Relaxed structures: SnB4O7

In SnB4O7, one B atom in 16 (site 1 of 2) was replaced by Al, Zn or Ga. All runs used one cell of 48 atoms, in which the atoms and the lattice relaxed.

SnB4O7 (Pmn21), relaxed in r2SCAN (VASP):
{"group": "Pmn2_1", "cell": {"a": 10.888, "b": 4.455, "c": 4.24}, "sites": [["B", "4b", 0.1225, 0.672, 0.4518], ["B", "4b", 0.2489, 0.8237, 0.922], ["O", "2a", 0, 0.768, 0.3429], ["O", "4b", 0.138, 0.7281, 0.7817], ["O", "4b", 0.1431, 0.359, 0.3718], ["O", "4b", 0.2189, 0.8713, 0.2758], ["Sn", "2a", 0, 0.1694, 0.0038]]}

SnB4O7 (Pmn21), relaxed in PBEsol (Quantum ESPRESSO):
{"group": "Pmn2_1", "cell": {"a": 10.858, "b": 4.446, "c": 4.232}, "sites": [["B", "4b", 0.1224, 0.6726, 0.4513], ["B", "4b", 0.2489, 0.8241, 0.9233], ["O", "2a", 0, 0.769, 0.3415], ["O", "4b", 0.1368, 0.7287, 0.7838], ["O", "4b", 0.1428, 0.3584, 0.3726], ["O", "4b", 0.2195, 0.8703, 0.278], ["Sn", "2a", 0, 0.1698, 0.9932]]}

Al substituting for B (site 1 of 2) in SnB4O7 (Pmn21), 1 in 16, relaxed in r2SCAN (VASP):
48
Lattice="0.0079 4.5067 4.2562 -0.018 -4.5149 4.2648 11.0399 0.0315 -0.0129" pbc="T T T"
O 3.165 -0.558 0.944
O 7.894 -0.577 0.959
Sn 5.526 0.779 2.069
Al 1.328 1.53 2.416
B 9.542 1.453 2.378
B 2.842 -0.82 2.467
B 8.204 -0.811 2.456
O 1.603 -1.574 2.609
O 9.405 -1.62 2.662
O 9.383 2.853 2.661
O 10.826 0.96 2.859
O 4.019 -1.317 3.061
O 7.019 -1.275 3.055
O 2.578 0.518 3.133
O 8.492 0.568 3.085
Sn 10.933 -0.759 4.233
Sn 0.024 3.984 4.286
B 2.784 -3.699 4.524
B 4.191 -1.489 4.473
B 6.851 -1.496 4.459
B 4.189 3.049 4.459
B 6.865 3.042 4.46
B 8.249 -3.734 4.584
B 2.841 0.77 4.603
B 8.228 0.78 4.604
O 7.082 -2.9 4.801
O 3.986 1.642 4.816
O 7.084 1.638 4.819
O 3.915 -2.865 4.873
O 5.524 -1.075 4.924
O 5.533 3.471 4.92
O 1.508 -3.355 5.014
O 1.589 1.221 5.142
O 9.444 -3.309 5.212
O 3.184 -0.551 5.226
O 7.883 -0.579 5.214
O 9.464 1.181 5.187
Sn 5.525 0.808 6.341
B 1.403 1.542 6.527
B 9.676 1.496 6.559
B 8.235 -0.816 6.733
B 2.83 -0.675 6.729
O 1.58 -1.333 6.954
O 0.03 1.105 7.005
O 3.989 -1.222 7.33
O 7.02 -1.213 7.332
O 2.579 0.712 7.27
O 8.643 0.554 7.357

Al substituting for B (site 1 of 2) in SnB4O7 (Pmn21), 1 in 16, relaxed in PBEsol (Quantum ESPRESSO):
48
Lattice="0.0072 4.4995 4.2483 -0.0174 -4.5057 4.2547 11.0145 0.0299 -0.0131" pbc="T T T"
O 3.153 -0.559 0.934
O 7.883 -0.58 0.948
Sn 5.513 0.77 2.108
B 8.185 -0.808 2.446
B 9.516 1.446 2.373
Al 1.322 1.528 2.415
B 2.839 -0.819 2.455
O 1.598 -1.567 2.597
O 9.384 -1.615 2.654
O 9.368 2.851 2.659
O 10.793 0.945 2.856
O 4.025 -1.318 3.045
O 6.989 -1.269 3.04
O 2.593 0.519 3.118
O 8.459 0.572 3.069
Sn 10.912 -0.762 4.266
Sn 0.013 3.965 4.306
B 2.78 -3.693 4.511
B 4.185 -1.486 4.467
B 6.833 -1.492 4.451
B 4.182 3.046 4.453
B 6.848 3.038 4.453
B 8.227 -3.728 4.568
B 2.838 0.767 4.589
B 8.208 0.777 4.59
O 7.058 -2.898 4.783
O 3.98 1.639 4.806
O 7.064 1.632 4.809
O 3.911 -2.862 4.862
O 5.513 -1.068 4.922
O 5.52 3.468 4.915
O 1.497 -3.342 4.992
O 1.575 1.214 5.118
O 9.427 -3.296 5.191
O 3.171 -0.555 5.208
O 7.872 -0.583 5.195
O 9.452 1.177 5.166
Sn 5.51 0.808 6.373
B 1.397 1.537 6.515
B 9.656 1.492 6.548
B 8.217 -0.81 6.713
B 2.824 -0.668 6.709
O 1.567 -1.315 6.939
O 0.03 1.104 6.992
O 2.581 0.721 7.244
O 3.99 -1.215 7.306
O 6.995 -1.207 7.308
O 8.62 0.557 7.332

Ga substituting for B (site 1 of 2) in SnB4O7 (Pmn21), 1 in 16, relaxed in r2SCAN (VASP):
48
Lattice="0.0162 4.5173 4.2574 -0.0246 -4.5288 4.2696 11.0632 0.0499 -0.0108" pbc="T T T"
O 3.183 -0.55 0.953
O 7.905 -0.573 0.963
Sn 5.537 0.799 2.067
B 9.535 1.453 2.382
Ga 1.318 1.569 2.441
B 2.867 -0.82 2.478
B 8.204 -0.806 2.459
O 1.614 -1.563 2.605
O 9.407 -1.617 2.666
O 9.401 2.852 2.659
O 10.797 0.909 2.875
O 4.036 -1.338 3.071
O 7.024 -1.279 3.059
O 2.65 0.515 3.148
O 8.481 0.577 3.086
Sn 10.942 -0.798 4.224
Sn 0.036 4.027 4.299
B 2.8 -3.702 4.523
B 4.206 -1.491 4.486
B 6.86 -1.497 4.464
B 4.207 3.064 4.466
B 6.886 3.059 4.461
B 8.254 -3.744 4.585
B 2.874 0.775 4.614
B 8.238 0.786 4.613
O 7.089 -2.905 4.8
O 7.095 1.65 4.831
O 4.014 1.657 4.836
O 3.912 -2.861 4.9
O 5.537 -1.08 4.935
O 5.554 3.49 4.916
O 1.498 -3.366 4.962
O 1.618 1.236 5.136
O 9.445 -3.315 5.216
O 7.893 -0.574 5.218
O 3.206 -0.544 5.241
O 9.475 1.188 5.19
Sn 5.547 0.843 6.344
B 1.417 1.567 6.513
B 9.697 1.513 6.553
B 8.254 -0.819 6.741
B 2.852 -0.648 6.738
O 1.555 -1.231 6.964
O 0.039 1.133 6.998
O 3.98 -1.241 7.342
O 7.041 -1.216 7.34
O 2.631 0.742 7.268
O 8.669 0.553 7.363
